Computed properties of CaIrSn (P-62m)

The starting structure is a calculated one from the Alexandria database (agm002204049).

We optimised the atoms and lattice with plane-wave r2SCAN in our DFT code, keeping the symmetry. We then ran the hybrid HSE06 (our DFT code) on the result. For comparison we relaxed it with PBEsol (our DFT code) and the machine-learned potential MACE-MPA-0.

Computing times, on virtual CPUs of a shared AMD EPYC server
Method | k-points | One run
r2SCAN (our DFT code) | 5×5×7 | 51 s on 1 CPU
r2SCAN (VASP) | 5×5×7 | not given
PBEsol (our DFT code) | 5×5×7 | 34 s on 1 CPU
MS0 (VASP) | 5×5×7 | not given
r2SCAN+SOC (our DFT code) | 5×5×7 | 67 s on 2 CPUs
HSE06 (our DFT code) | 5×5×7 | 53 s on 6 CPUs
MACE-MPA-0 | n/a | under 1 s on 1 CPU
One run is the wall time to compute the 9-atom cell from scratch, at fixed geometry with those k-points, plus any analysis of its bands, orbitals and charges, which differs between methods.

HSE06 tends to make a metal's bands too wide and its moments too large, so a GGA is often nearer to measurement. The density of states is a broadened average over interpolated bands, and can be 20% or more from the value at the Fermi level itself.

The crystal is hexagonal, P-62m (No. 189), with a = 7.181 Å, c = 4.310 Å. Its sites are Ca 3f (0, 0.4123, 0); Sn 3g (0, 0.7480, 1/2); Ir 1a (0, 0, 0), 2d (1/3, 2/3, 1/2).

Property | r2SCAN | HSE06 | PBEsol | MACE-MPA-0
Formation energy (eV/atom) | −0.600 | n/a | −0.542 | −0.555
Volume per atom (Å³) | 21.39 | n/a | 20.96 | 21.82
Bulk modulus (GPa) | n/a | n/a | 103 | 81
Density of states at E_F (states/eV per atom) | 0.45 | 0.33 | 0.50 | n/a
Highest phonon at Γ (cm⁻¹) | n/a | n/a | 222 | 182

It has no band gap in r2SCAN, and the states at the Fermi level are mainly Sn p and Ir d. It has none in HSE06 either.

At 0 K, PBEsol finds no imaginary vibration at the zone centre.